Relaxed structures: SrIr2

The amount of La in strained SrIr2 was varied, by putting it in place of one Sr atom in cells of 24 and 12 atoms. In each cell the atoms and the lattice normal to the strained plane relaxed.

SrIr2 (I41/amd), under -1% of biaxial strain in the (001) plane, relaxed in PBEsol (VASP):
{"group": "I4_1/amd", "origin": 2, "cell": {"a": 5.354, "c": 7.74}, "sites": [["Ir", "8d", 0, 0, 0.5], ["Sr", "4a", 0, 0.25, 0.875]]}

SrIr2 (I41/amd), under -1% of biaxial strain in the (001) plane, relaxed in r2SCAN (VASP):
{"group": "I4_1/amd", "origin": 2, "cell": {"a": 5.354, "c": 7.877}, "sites": [["Ir", "8d", 0, 0, 0.5], ["Sr", "4a", 0, 0.25, 0.875]]}

SrIr2 (I41/amd), under -1% of biaxial strain in the (001) plane, relaxed in PBE (SIESTA):
{"group": "I4_1/amd", "origin": 2, "cell": {"a": 5.354, "c": 7.969}, "sites": [["Ir", "8d", 0, 0, 0.5], ["Sr", "4a", 0, 0.25, 0.875]]}

La substituting for Sr in SrIr2 (I41/amd), under -1% of biaxial strain in the (001) plane, 12.5% La, relaxed in PBEsol (VASP):
{"group": "I-42m", "cell": {"a": 7.571, "c": 15.496}, "sites": [["Ir", "8i", 0.1236, 0.1236, 0.1856], ["Ir", "8i", 0.1249, 0.1249, 0.6877], ["Ir", "16j", 0.121, 0.3701, 0.0619], ["La", "2a", 0, 0, 0], ["Sr", "2b", 0, 0, 0.5], ["Sr", "4d", 0, 0.5, 0.25], ["Sr", "8i", 0.2463, 0.2463, 0.3738]]}

La substituting for Sr in SrIr2 (I41/amd), under -1% of biaxial strain in the (001) plane, 12.5% La, relaxed in r2SCAN (VASP):
{"group": "I-42m", "cell": {"a": 7.571, "c": 15.775}, "sites": [["Ir", "8i", 0.1239, 0.1239, 0.1857], ["Ir", "8i", 0.1252, 0.1252, 0.6881], ["Ir", "16j", 0.1211, 0.3701, 0.0618], ["La", "2a", 0, 0, 0], ["Sr", "2b", 0, 0, 0.5], ["Sr", "4d", 0, 0.5, 0.25], ["Sr", "8i", 0.2461, 0.2461, 0.3737]]}

La substituting for Sr in SrIr2 (I41/amd), under -1% of biaxial strain in the (001) plane, 12.5% La, relaxed in PBE (SIESTA):
{"group": "I-42m", "cell": {"a": 7.571, "c": 15.915}, "sites": [["Ir", "8i", 0.1234, 0.1234, 0.1849], ["Ir", "8i", 0.125, 0.125, 0.6878], ["Ir", "16j", 0.12, 0.3701, 0.0621], ["La", "2a", 0, 0, 0], ["Sr", "2b", 0, 0, 0.5], ["Sr", "4d", 0, 0.5, 0.25], ["Sr", "8i", 0.2459, 0.2459, 0.3739]]}

La substituting for Sr in SrIr2 (I41/amd), under -1% of biaxial strain in the (001) plane, 25% La, relaxed in PBEsol (VASP):
{"group": "P-4m2", "cell": {"a": 5.354, "c": 7.743}, "sites": [["Ir", "4j", 0, 0.2473, 0.3716], ["Ir", "4k", 0.2478, 0.5, 0.1221], ["La", "1a", 0, 0, 0], ["Sr", "1c", 0.5, 0.5, 0.5], ["Sr", "2g", 0, 0.5, 0.7446]]}

La substituting for Sr in SrIr2 (I41/amd), under -1% of biaxial strain in the (001) plane, 25% La, relaxed in r2SCAN (VASP):
{"group": "P-4m2", "cell": {"a": 5.354, "c": 7.888}, "sites": [["Ir", "4j", 0, 0.2482, 0.3721], ["Ir", "4k", 0.2485, 0.5, 0.1224], ["La", "1a", 0, 0, 0], ["Sr", "1c", 0.5, 0.5, 0.5], ["Sr", "2g", 0, 0.5, 0.7446]]}

La substituting for Sr in SrIr2 (I41/amd), under -1% of biaxial strain in the (001) plane, 25% La, relaxed in PBE (SIESTA):
{"group": "P-4m2", "cell": {"a": 5.354, "c": 7.941}, "sites": [["Ir", "4j", 0, 0.248, 0.3714], ["Ir", "4k", 0.2491, 0.5, 0.1225], ["La", "1a", 0, 0, 0], ["Sr", "1c", 0.5, 0.5, 0.5], ["Sr", "2g", 0, 0.5, 0.7455]]}
